Relaxed structures: Pb2Zr2N3F3

In Pb2Zr2N3F3, every Zr atom was replaced by Ti, Sn or Hf. Each began in the structure of Pb2Zr2N3F3, and the atoms and the lattice relaxed within its symmetry.

Pb2Ti2N3F3 (Pmmm), held on the lattice of Pb2Zr2N3F3, relaxed in PBE:
{"group": "Pmmm", "cell": {"a": 4.135, "b": 4.255, "c": 8.766}, "sites": [["F", "1f", 0.5, 0.5, 0], ["F", "2r", 0, 0.5, 0.2469], ["N", "1h", 0.5, 0.5, 0.5], ["N", "2s", 0.5, 0, 0.2506], ["Pb", "1a", 0, 0, 0], ["Pb", "1c", 0, 0, 0.5], ["Ti", "2t", 0.5, 0.5, 0.2827]]}
